Relaxed structures: ZrS

The amount of W in ZrS was varied, by putting it in place of one Zr atom in cells of 40, 16 and 8 atoms. In each cell the atoms and the lattice relaxed.

W substituting for Zr in ZrS (P4/nmm), 5% W, relaxed in r2SCAN:
40
Lattice="7.185 3.5042 5.6878 3.6604 -7.237 5.7483 7.1053 3.5926 -5.6414" pbc="T T T"
S 7.298 1.906 -3.972
S 5.37 -0.049 -1.624
S 8.882 0.008 -1.639
S 8.906 3.549 -1.513
Zr 3.543 1.711 -1.015
Zr 10.704 1.749 -1.018
Zr 7.092 1.809 -1.009
W 1.323 0.454 0.514
Zr 9.105 -3.579 1.1
Zr 12.488 -0.207 1.084
Zr 5.382 -0.094 1.1
Zr 9.052 -0.128 1.052
Zr 9.011 3.524 1.094
Zr 12.661 3.522 1.1
S 3.673 -1.925 1.712
S 3.452 1.568 1.685
S 7.211 1.693 1.675
S 10.811 1.719 1.673
S 10.852 5.3 1.681
S 7.232 -1.842 1.771
S 10.738 -1.826 2.105
S 9.027 3.461 3.875
S 5.479 -3.612 4.032
S 8.956 -3.667 4.14
S 9.01 -0.053 4.129
S 5.407 -0.037 4.059
S 12.552 -0.067 4.174
Zr 3.62 -5.4 4.436
Zr 14.324 -1.919 4.745
Zr 7.217 -1.786 4.723
Zr 7.251 1.771 4.654
Zr 10.765 -1.887 4.755
Zr 14.368 1.694 4.755
Zr 10.722 1.759 4.802
Zr 8.973 -3.818 6.829
Zr 9.016 -0.16 6.822
Zr 12.691 -0.196 6.853
S 7.206 -1.978 7.401
S 10.809 -1.972 7.409
S 9 -3.752 9.683

W substituting for Zr in ZrS (P4/nmm), 5% W, relaxed in PBEsol:
40
Lattice="7.1218 3.4966 5.4887 3.6169 -7.1617 5.5246 7.0771 3.5492 -5.4652" pbc="T T T"
S 7.288 1.924 -3.852
S 8.854 -0.006 -1.61
S 8.866 3.508 -1.521
Zr 10.662 1.733 -1.05
Zr 3.556 1.674 -1.034
Zr 7.089 1.753 -1.03
Zr 10.644 5.234 -1.025
W 1.386 0.379 0.578
Zr 8.945 -0.083 1.042
Zr 12.412 -0.149 1.047
Zr 9.003 -3.558 1.053
Zr 5.337 -0.055 1.065
Zr 8.888 3.548 1.072
Zr 12.562 3.548 1.076
S 3.589 -1.845 1.649
S 3.387 1.552 1.617
S 7.137 1.709 1.629
S 10.717 1.749 1.616
S 10.74 5.291 1.622
S 7.153 -1.83 1.679
S 14.188 1.634 1.693
S 10.66 -1.8 1.92
S 8.938 3.453 3.773
S 5.445 -3.585 3.88
S 8.909 -3.63 3.94
S 8.966 -0.077 3.912
S 5.383 -0.046 3.878
S 12.476 3.433 3.875
S 12.485 -0.082 3.962
Zr 3.586 -5.328 4.297
Zr 7.211 1.723 4.442
Zr 7.171 -1.781 4.51
Zr 10.67 1.724 4.542
Zr 14.276 1.69 4.517
Zr 10.716 -1.879 4.553
Zr 8.874 -3.724 6.61
Zr 8.913 -0.127 6.596
Zr 12.498 -0.145 6.622
S 10.679 -1.915 7.156
S 8.933 -3.697 9.35

W substituting for Zr in ZrS (P4/nmm), 12.5% W, relaxed in r2SCAN:
16
Lattice="7.1132 -0.1007 0.028 0.1007 -7.1132 0.028 -3.6277 3.6277 -5.8413" pbc="T T T"
W -2.241 -3.026 -5.227
Zr 1.882 -3.508 -4.709
Zr 1.815 -0.07 -4.688
Zr -1.861 -0.037 -4.737
S -0.111 -1.929 -4.113
S 0.051 1.694 -4.111
S 3.674 1.856 -4.113
S 3.521 -1.776 -3.695
S 1.886 -3.589 -1.683
S 1.819 -0.074 -1.744
S 5.334 -0.141 -1.683
S 5.334 -3.589 -1.508
Zr 0.051 -5.319 -1.249
Zr 0.1 -1.835 -0.956
Zr 3.681 -5.468 -0.928
Zr 3.567 -1.822 -0.924

W substituting for Zr in ZrS (P4/nmm), 12.5% W, relaxed in PBEsol:
16
Lattice="7.0781 -0.0961 0.073 0.0961 -7.0781 0.073 -3.6449 3.6449 -5.6438" pbc="T T T"
W -2.202 -3.043 -4.945
Zr -1.872 0.006 -4.505
Zr 1.827 -3.469 -4.432
Zr 1.749 -0.012 -4.415
S -0.176 -1.911 -3.936
S -0.019 1.756 -3.907
S 3.649 1.913 -3.936
S 3.468 -1.731 -3.553
S 1.797 -0.059 -1.665
S 1.889 -3.579 -1.578
S 5.316 -0.152 -1.578
S 5.302 -3.564 -1.392
Zr 0.03 -5.275 -1.166
Zr 0.107 -1.815 -0.997
Zr 3.648 -5.448 -0.924
Zr 3.533 -1.795 -0.85

W substituting for Zr in ZrS (P4/nmm), 25% W, relaxed in r2SCAN:
8
Lattice="-3.5062 3.5062 0 -3.5062 -3.5062 0 3.5062 0 5.6916" pbc="T T T"
W -5.259 0 0.838
Zr -1.753 0 1.002
S -3.506 -1.753 1.742
S -3.506 1.753 1.742
S -1.753 0 4.097
S 1.753 0 4.06
Zr 0 -1.753 4.642
Zr 0 1.753 4.642

W substituting for Zr in ZrS (P4/nmm), 25% W, relaxed in PBEsol:
8
Lattice="-3.4972 3.4972 0 -3.4972 -3.4972 0 3.4972 0 5.3963" pbc="T T T"
W -5.246 0 0.949
Zr -1.749 0 0.993
S -3.497 -1.749 1.649
S -3.497 1.749 1.649
S 1.749 0 3.695
S -1.749 0 3.871
Zr 0 -1.749 4.39
Zr 0 1.749 4.39
